Relaxed structures: YAl2Si2

Hydrostatic pressure was applied to YAl2Si2. The atoms and the lattice relaxed at each pressure.

YAl2Si2 (P-3m1), at 2 GPa, relaxed in PBEsol:
{"group": "P-3m1", "cell": {"a": 4.145, "c": 6.446}, "sites": [["Al", "2d", "1/3", "2/3", 0.645], ["Si", "2d", "1/3", "2/3", 0.2564], ["Y", "1a", 0, 0, 0]]}

YAl2Si2 (P-3m1), at 4 GPa, relaxed in PBEsol:
{"group": "P-3m1", "cell": {"a": 4.115, "c": 6.401}, "sites": [["Al", "2d", "1/3", "2/3", 0.6447], ["Si", "2d", "1/3", "2/3", 0.2553], ["Y", "1a", 0, 0, 0]]}

YAl2Si2 (P-3m1), at 6 GPa, relaxed in PBEsol:
{"group": "P-3m1", "cell": {"a": 4.088, "c": 6.361}, "sites": [["Al", "2d", "1/3", "2/3", 0.6444], ["Si", "2d", "1/3", "2/3", 0.2543], ["Y", "1a", 0, 0, 0]]}

YAl2Si2 (P-3m1), at 8 GPa, relaxed in PBEsol:
{"group": "P-3m1", "cell": {"a": 4.063, "c": 6.324}, "sites": [["Al", "2d", "1/3", "2/3", 0.6441], ["Si", "2d", "1/3", "2/3", 0.2533], ["Y", "1a", 0, 0, 0]]}
